Relaxed structures: Zr2TiS3Se3

Sheets with different numbers of (0001) layers were taken from layered Zr2TiS3Se3, stacked as in the bulk. Each sheet stands free in vacuum, and its atoms and in-plane lattice relaxed.

A sheet of Zr2TiS3Se3 (R3), 1 layer, relaxed in PBE+D3(BJ) (VASP):
9
Lattice="6.2701 0 0 -3.135 5.4301 0 0 0 16.0227" pbc="T T F"
S 2.14 0.086 6.502
S 5.125 1.81 6.502
S 2.14 3.534 6.502
Zr 0 0 7.852
Ti 3.135 1.81 7.943
Zr 0 3.62 7.852
Se 4.151 0.051 9.524
Se 1.103 1.81 9.524
Se 4.151 3.569 9.524

A sheet of Zr2TiS3Se3 (R3), 2 layers, relaxed in PBE+D3(BJ) (VASP):
18
Lattice="6.2583 0 0 -3.1291 5.4198 0 0 0 21.8455" pbc="T T F"
S 2.14 0.091 6.487
S 5.11 1.808 6.487
S 2.138 3.521 6.487
Zr 0 0 7.827
Zr 0 3.613 7.832
Ti 3.129 1.807 7.959
Se 4.147 0.046 9.509
Se 1.095 1.805 9.509
Se 4.145 3.569 9.509
S -0.997 1.887 12.336
S 1.993 3.613 12.336
S -0.996 5.34 12.336
Zr 0 0 13.706
Zr 3.129 1.807 13.709
Ti 0 3.613 13.739
Se 1.009 1.864 15.361
Se -2.019 3.614 15.361
Se 1.01 5.361 15.361
